Relaxed structures: La3IrPd2Sn3

Films of La3IrPd2Sn3 with (10-10) faces were cut to different thicknesses. Each has the bulk's composition, and bare surfaces. Indices refer to the conventional cell of the ordered crystal (P-62m). The in-plane lattice was held at the bulk's, and all atoms relaxed.

La3IrPd2Sn3 (P-62m), relaxed in PBEsol:
{"group": "P-62m", "cell": {"a": 7.559, "c": 4.17}, "sites": [["Ir", "1a", 0, 0, 0], ["La", "3f", 0, 0.5882, 0], ["Pd", "2d", "1/3", "2/3", 0.5], ["Sn", "3g", 0, 0.2459, 0.5]]}

The (10-10) surface of La3IrPd2Sn3 (P-62m), 6.5 Å film, relaxed in r2SCAN:
9
Lattice="7.6685 0 0 0 4.1937 0 0 0 18.3919" pbc="T T F"
La 5.326 0 6.621
Pd 7.646 2.097 7.301
Sn 2.902 2.097 7.41
La 0.856 0 9.196
Ir 3.914 0 9.196
Sn 5.657 2.097 9.196
Sn 2.902 2.097 10.982
Pd 7.646 2.097 11.091
La 5.326 0 11.771

The (10-10) surface of La3IrPd2Sn3 (P-62m), 6.5 Å film, relaxed in PBEsol:
9
Lattice="7.5588 0 0 0 4.1697 0 0 0 18.3919" pbc="T T F"
La 5.295 0 6.654
Pd 7.533 2.085 7.3
Sn 2.849 2.085 7.457
La 0.795 0 9.196
Ir 3.838 0 9.196
Sn 5.587 2.085 9.196
Sn 2.849 2.085 10.935
Pd 7.533 2.085 11.092
La 5.295 0 11.738

The (10-10) surface of La3IrPd2Sn3 (P-62m), 13.1 Å film, relaxed in r2SCAN:
18
Lattice="7.6685 0 0 0 4.1937 0 0 0 24.9385" pbc="T T F"
La 5.293 0 6.614
Pd 7.61 2.097 7.215
Sn 2.88 2.097 7.39
La 0.761 0 9.09
Ir 3.879 0 9.14
Sn 5.698 2.097 9.219
Sn 2.915 2.097 10.756
Pd 0.021 2.097 11.34
La 5.45 0 11.916
La 1.616 0 13.022
Pd 3.855 2.097 13.599
Sn 6.749 2.097 14.183
Sn 1.864 2.097 15.719
Ir 0.045 0 15.798
La 4.595 0 15.848
Sn 6.714 2.097 17.548
Pd 3.776 2.097 17.724
La 1.459 0 18.324

The (10-10) surface of La3IrPd2Sn3 (P-62m), 13.1 Å film, relaxed in PBEsol:
18
Lattice="7.5588 0 0 0 4.1697 0 0 0 24.9385" pbc="T T F"
La 5.262 0 6.688
Pd 7.507 2.085 7.271
Sn 2.842 2.085 7.449
La 0.729 0 9.14
Ir 3.811 0 9.192
Sn 5.623 2.085 9.269
Sn 2.856 2.085 10.79
Pd 0.019 2.085 11.363
La 5.366 0 11.928
La 1.587 0 13.01
Pd 3.798 2.085 13.576
Sn 6.636 2.085 14.149
Ir 0.031 0 15.746
Sn 1.844 2.085 15.669
La 4.508 0 15.798
Sn 6.621 2.085 17.489
Pd 3.728 2.085 17.668
La 1.482 0 18.251

The (10-10) surface of La3IrPd2Sn3 (P-62m), 19.6 Å film, relaxed in r2SCAN:
27
Lattice="7.6685 0 0 0 4.1937 0 0 0 31.4851" pbc="T T F"
La 5.282 0 6.57
Pd 7.604 2.097 7.168
Sn 2.873 2.097 7.346
La 0.751 0 9.045
Ir 3.871 0 9.099
Sn 5.692 2.097 9.173
Sn 2.898 2.097 10.712
Pd 0.011 2.097 11.298
La 5.439 0 11.861
La 1.598 0 12.998
Pd 3.853 2.097 13.537
Sn 6.759 2.097 14.125
Ir 0.015 0 15.743
La 4.53 0 15.743
Sn 1.88 2.097 15.743
Sn 6.759 2.097 17.361
Pd 3.853 2.097 17.948
La 1.598 0 18.487
La 5.439 0 19.624
Pd 0.011 2.097 20.187
Sn 2.898 2.097 20.773
Sn 5.692 2.097 22.312
La 0.751 0 22.44
Ir 3.871 0 22.386
Sn 2.873 2.097 24.139
Pd 7.604 2.097 24.317
La 5.282 0 24.915

The (10-10) surface of La3IrPd2Sn3 (P-62m), 19.6 Å film, relaxed in PBEsol:
27
Lattice="7.5588 0 0 0 4.1697 0 0 0 31.4851" pbc="T T F"
La 5.255 0 6.69
Pd 7.504 2.085 7.27
Sn 2.841 2.085 7.451
La 0.724 0 9.14
Ir 3.805 0 9.2
Sn 5.621 2.085 9.27
Sn 2.843 2.085 10.794
Pd 0.009 2.085 11.37
La 5.356 0 11.92
La 1.571 0 13.033
Pd 3.793 2.085 13.571
Sn 6.648 2.085 14.135
Ir 0.01 0 15.743
La 4.452 0 15.743
Sn 1.861 2.085 15.743
Sn 6.648 2.085 17.35
Pd 3.793 2.085 17.914
La 1.571 0 18.452
La 5.356 0 19.565
Pd 0.009 2.085 20.115
Sn 2.843 2.085 20.691
Sn 5.621 2.085 22.215
La 0.724 0 22.345
Ir 3.805 0 22.285
Sn 2.841 2.085 24.034
Pd 7.504 2.085 24.215
La 5.255 0 24.795
